Relaxed structures: Au4InSb3

Biaxial strain was applied to Au4InSb3 in the (010) plane. Positive strain is tensile. Indices refer to the conventional cell of the ordered crystal (Cmmm). The atoms and the rest of the lattice relaxed, so that the only stress is the imposed one.

Au4InSb3 (Cmmm), relaxed in PBEsol (VASP):
{"group": "Cmmm", "cell": {"a": 7.998, "b": 11.259, "c": 3.99}, "sites": [["Au", "4g", 0.2497, 0, 0], ["Au", "4j", 0, 0.2496, 0.5], ["In", "2c", 0, 0.5, 0.5], ["Sb", "2d", 0, 0, 0.5], ["Sb", "4e", 0.25, 0.25, 0]]}

Au4InSb3 (Cmmm), relaxed in BEEF-vdW (VASP):
{"group": "Cmmm", "cell": {"a": 8.187, "b": 11.63, "c": 4.151}, "sites": [["Au", "4g", 0.2464, 0, 0], ["Au", "4j", 0, 0.2479, 0.5], ["In", "2c", 0, 0.5, 0.5], ["Sb", "2d", 0, 0, 0.5], ["Sb", "4e", 0.25, 0.25, 0]]}

Au4InSb3 (Cmmm), -1.5% biaxial strain in the (010) plane, relaxed in r2SCAN (VASP):
{"group": "Cmmm", "cell": {"a": 7.947, "b": 11.492, "c": 3.963}, "sites": [["Au", "4g", 0.2496, 0.5, 0], ["Au", "4j", 0, 0.2479, 0.5], ["In", "2c", 0, 0.5, 0.5], ["Sb", "2d", 0, 0, 0.5], ["Sb", "4e", 0.25, 0.25, 0]]}

Au4InSb3 (Cmmm), -1.5% biaxial strain in the (010) plane, relaxed in PBEsol (VASP):
{"group": "Cmmm", "cell": {"a": 7.877, "b": 11.383, "c": 3.931}, "sites": [["Au", "4g", 0.249, 0.5, 0], ["Au", "4j", 0, 0.2488, 0.5], ["In", "2c", 0, 0.5, 0.5], ["Sb", "2d", 0, 0, 0.5], ["Sb", "4e", 0.25, 0.25, 0]]}

Au4InSb3 (Cmmm), -1.5% biaxial strain in the (010) plane, relaxed in BEEF-vdW (VASP):
{"group": "Cmmm", "cell": {"a": 8.065, "b": 11.74, "c": 4.089}, "sites": [["Au", "4g", 0.2482, 0, 0], ["Au", "4j", 0, 0.2468, 0.5], ["In", "2c", 0, 0.5, 0.5], ["Sb", "2d", 0, 0, 0.5], ["Sb", "4e", 0.25, 0.25, 0]]}

Au4InSb3 (Cmmm), -0.75% biaxial strain in the (010) plane, relaxed in r2SCAN (VASP):
{"group": "Cmmm", "cell": {"a": 8.008, "b": 11.414, "c": 3.993}, "sites": [["Au", "4g", 0.2498, 0, 0], ["Au", "4j", 0, 0.2486, 0.5], ["In", "2c", 0, 0.5, 0.5], ["Sb", "2d", 0, 0, 0.5], ["Sb", "4e", 0.25, 0.25, 0]]}

Au4InSb3 (Cmmm), -0.75% biaxial strain in the (010) plane, relaxed in PBEsol (VASP):
{"group": "Cmmm", "cell": {"a": 7.937, "b": 11.313, "c": 3.961}, "sites": [["Au", "4g", 0.2496, 0.5, 0], ["Au", "4j", 0, 0.2493, 0.5], ["In", "2c", 0, 0.5, 0.5], ["Sb", "2d", 0, 0, 0.5], ["Sb", "4e", 0.25, 0.25, 0]]}

Au4InSb3 (Cmmm), -0.75% biaxial strain in the (010) plane, relaxed in BEEF-vdW (VASP):
{"group": "Cmmm", "cell": {"a": 8.127, "b": 11.686, "c": 4.12}, "sites": [["Au", "4g", 0.2473, 0, 0], ["Au", "4j", 0, 0.2473, 0.5], ["In", "2c", 0, 0.5, 0.5], ["Sb", "2d", 0, 0, 0.5], ["Sb", "4e", 0.25, 0.25, 0]]}

Au4InSb3 (Cmmm), +0.75% biaxial strain in the (010) plane, relaxed in r2SCAN (VASP):
{"group": "Cmmm", "cell": {"a": 8.129, "b": 11.308, "c": 4.053}, "sites": [["Au", "4g", 0.2482, 0, 0], ["Au", "4j", 0, 0.2495, 0.5], ["In", "2c", 0, 0.5, 0.5], ["Sb", "2d", 0, 0, 0.5], ["Sb", "4e", 0.25, 0.25, 0]]}

Au4InSb3 (Cmmm), +0.75% biaxial strain in the (010) plane, relaxed in PBEsol (VASP):
{"group": "Cmmm", "cell": {"a": 8.057, "b": 11.217, "c": 4.021}, "sites": [["Au", "4g", 0.2489, 0, 0], ["Au", "4j", 0, 0.2499, 0.5], ["In", "2c", 0, 0.5, 0.5], ["Sb", "2d", 0, 0, 0.5], ["Sb", "4e", 0.25, 0.25, 0]]}

Au4InSb3 (Cmmm), +0.75% biaxial strain in the (010) plane, relaxed in BEEF-vdW (VASP):
{"group": "Cmmm", "cell": {"a": 8.249, "b": 11.577, "c": 4.182}, "sites": [["Au", "4g", 0.2453, 0, 0], ["Au", "4j", 0, 0.2484, 0.5], ["In", "2c", 0, 0.5, 0.5], ["Sb", "2d", 0, 0, 0.5], ["Sb", "4e", 0.25, 0.25, 0]]}

Au4InSb3 (Cmmm), +1.5% biaxial strain in the (010) plane, relaxed in r2SCAN (VASP):
{"group": "Cmmm", "cell": {"a": 8.189, "b": 11.267, "c": 4.083}, "sites": [["Au", "4g", 0.2471, 0, 0], ["Au", "4j", 0, 0.2498, 0.5], ["In", "2c", 0, 0.5, 0.5], ["Sb", "2d", 0, 0, 0.5], ["Sb", "4e", 0.25, 0.25, 0]]}

Au4InSb3 (Cmmm), +1.5% biaxial strain in the (010) plane, relaxed in PBEsol (VASP):
{"group": "Cmmm", "cell": {"a": 8.117, "b": 11.178, "c": 4.051}, "sites": [["Au", "4g", 0.2479, 0, 0], ["Au", "4j", 0, 0.2501, 0.5], ["In", "2c", 0, 0.5, 0.5], ["Sb", "2d", 0, 0, 0.5], ["Sb", "4e", 0.25, 0.25, 0]]}

Au4InSb3 (Cmmm), +1.5% biaxial strain in the (010) plane, relaxed in BEEF-vdW (VASP):
{"group": "Cmmm", "cell": {"a": 8.311, "b": 11.534, "c": 4.213}, "sites": [["Au", "4g", 0.244, 0, 0], ["Au", "4j", 0, 0.2487, 0.5], ["In", "2c", 0, 0.5, 0.5], ["Sb", "2d", 0, 0, 0.5], ["Sb", "4e", 0.25, 0.25, 0]]}

Au4InSb3 (Cmmm), +1.5% biaxial strain in the (010) plane, other dimensions held, relaxed in r2SCAN (VASP):
{"group": "Cmmm", "cell": {"a": 8.189, "b": 11.352, "c": 4.083}, "sites": [["Au", "4g", 0.2472, 0, 0], ["Au", "4j", 0, 0.2494, 0.5], ["In", "2c", 0, 0.5, 0.5], ["Sb", "2d", 0, 0, 0.5], ["Sb", "4e", 0.25, 0.25, 0]]}

Au4InSb3 (Cmmm), +1.5% biaxial strain in the (010) plane, other dimensions held, relaxed in PBEsol (VASP):
{"group": "Cmmm", "cell": {"a": 8.117, "b": 11.258, "c": 4.051}, "sites": [["Au", "4g", 0.2479, 0, 0], ["Au", "4j", 0, 0.2498, 0.5], ["In", "2c", 0, 0.5, 0.5], ["Sb", "2d", 0, 0, 0.5], ["Sb", "4e", 0.25, 0.25, 0]]}

Au4InSb3 (Cmmm), +1.5% biaxial strain in the (010) plane, other dimensions held, relaxed in BEEF-vdW (VASP):
{"group": "Cmmm", "cell": {"a": 8.311, "b": 11.629, "c": 4.213}, "sites": [["Au", "4g", 0.2439, 0, 0], ["Au", "4j", 0, 0.248, 0.5], ["In", "2c", 0, 0.5, 0.5], ["Sb", "2d", 0, 0, 0.5], ["Sb", "4e", 0.25, 0.25, 0]]}
